Relaxed structures: Se

Biaxial strain was applied to pure Se in the (010) plane. Positive strain is tensile. The atoms and the rest of the lattice relaxed, so that the only stress is the imposed one.

Se (Pmma), -0.75% biaxial strain in the (010) plane, relaxed in PBEsol (VASP):
{"group": "Pmma", "cell": {"a": 7.829, "b": 2.776, "c": 4.008}, "sites": [["Se", "2b", 0, 0.5, 0], ["Se", "2f", 0.25, 0.5, 0.4463]]}

Se (Pmma), +0.75% biaxial strain in the (010) plane, relaxed in PBEsol (VASP):
{"group": "Pmma", "cell": {"a": 7.947, "b": 2.763, "c": 4.069}, "sites": [["Se", "2b", 0, 0.5, 0], ["Se", "2f", 0.25, 0.5, 0.431]]}

Se (Pmma), +1.5% biaxial strain in the (010) plane, relaxed in PBEsol (VASP):
{"group": "Pmma", "cell": {"a": 8.006, "b": 2.756, "c": 4.099}, "sites": [["Se", "2b", 0, 0.5, 0], ["Se", "2f", 0.25, 0.5, 0.4219]]}

Se (Pmma), +1.5% biaxial strain in the (010) plane, other dimensions held, relaxed in PBEsol (VASP):
{"group": "Pmma", "cell": {"a": 8.006, "b": 2.769, "c": 4.099}, "sites": [["Se", "2b", 0, 0.5, 0], ["Se", "2f", 0.25, 0.5, 0.4224]]}
